Relaxed structures: MgCd2Zn3O6

In MgCd2Zn3O6, one Cd atom in 4 (site 2 of 2) was replaced by Cu, Y or Sb. All runs used one cell of 24 atoms, in which the atoms and the lattice relaxed.

MgCd2Zn3O6 (R3), relaxed in PBE (VASP):
{"group": "R3", "cell": {"a": 5.904, "c": 16.439}, "sites": [["Cd", "3a", 0, 0, 0.0073], ["Cd", "3a", 0, 0, 0.3263], ["Mg", "3a", 0, 0, 0.6667], ["O", "3a", 0, 0, 0.1909], ["O", "3a", 0, 0, 0.5428], ["O", "3a", 0, 0, 0.8704], ["O", "9b", 0.0331, 0.3559, 0.3788], ["Zn", "9b", 0.0006, 0.3442, 0.1662]]}

Cu substituting for Cd (site 2 of 2) in MgCd2Zn3O6 (R3), 1 in 4, spin-polarized, relaxed in PBE (VASP):
24
Lattice="5.0725 2.9286 0 5.0725 -2.9286 0 -1.6908 2.9286 -10.8256" pbc="T T T"
Cd 5.072 0.976 -10.815
Mg 3.382 3.905 -10.783
O 3.382 3.905 -8.738
O 1.691 0.976 -8.644
O 5.072 0.976 -8.596
Zn 3.376 0 -8.058
Zn 1.694 2.923 -8.058
Zn 5.076 2.934 -8.058
O 3.35 0.144 -6.065
O 1.581 2.829 -6.065
O 5.213 2.884 -6.065
Cu 5.072 0.976 -5.461
Mg 1.691 0.976 -5.394
Cd 8.454 0.976 -5.398
O 5.072 0.976 -3.466
O 1.691 0.976 -3.381
O 8.454 0.976 -3.166
Zn 3.4 0.046 -2.755
Zn 6.714 -0.007 -2.755
Zn 5.104 2.89 -2.755
O 3.531 0.112 -0.771
O 6.592 0.073 -0.771
O 5.095 2.743 -0.771
Cd 8.454 0.976 -0.071

Y substituting for Cd (site 2 of 2) in MgCd2Zn3O6 (R3), 1 in 4, relaxed in PBE (VASP):
24
Lattice="5.1786 2.9899 0 5.1786 -2.9899 0 -1.7262 2.9899 -10.7919" pbc="T T T"
Cd 5.179 0.997 -10.621
O 3.452 3.987 -8.758
O 1.726 0.997 -8.692
O 5.179 0.997 -8.26
Zn 3.349 -0.055 -8.15
Zn 1.826 2.928 -8.15
Zn 5.182 3.107 -8.15
O 3.283 0.038 -6.091
O 1.778 2.824 -6.091
O 5.296 3.117 -6.091
Y 5.179 0.997 -5.712
Mg 1.726 0.997 -5.375
Cd 8.631 0.997 -5.222
O 5.179 0.997 -3.478
O 1.726 0.997 -3.38
O 8.631 0.997 -3.022
Zn 6.832 -0.045 -2.69
Zn 3.45 0.085 -2.69
Zn 5.254 2.949 -2.69
O 6.713 0.018 -0.715
O 3.564 0.157 -0.715
O 5.259 2.815 -0.715
Cd 8.631 0.997 -0.204
Mg 5.179 0.997 -0.007

Sb substituting for Cd (site 2 of 2) in MgCd2Zn3O6 (R3), 1 in 4, spin-polarized, relaxed in PBE (VASP):
24
Lattice="5.0261 2.9443 -0.0875 5.0881 -3.0519 -0.0287 -1.592 3.1253 -11.0695" pbc="T T T"
Cd 5.149 1.062 -11.021
O 3.437 4.092 -9.078
O 1.831 1.066 -8.856
O 5.193 1.062 -8.741
Zn 5.117 3.1 -8.469
Zn 3.492 0.044 -8.391
Zn 1.811 3.035 -8.414
O 5.142 3.188 -6.435
O 1.698 2.836 -6.348
O 3.56 0.281 -6.204
Mg 1.782 1.039 -5.562
Cd 8.479 1.066 -5.554
Sb 5.329 1.15 -5.589
O 4.955 0.872 -3.501
O 1.627 0.958 -3.545
O 8.372 0.874 -3.349
Zn 6.689 -0.169 -2.794
Zn 3.26 -0.055 -2.756
Zn 5.019 2.937 -2.81
O 5.024 2.733 -0.866
O 6.533 -0.053 -0.845
O 3.433 0.036 -0.803
Cd 8.412 0.898 -0.157
Mg 5.017 0.935 -0.083
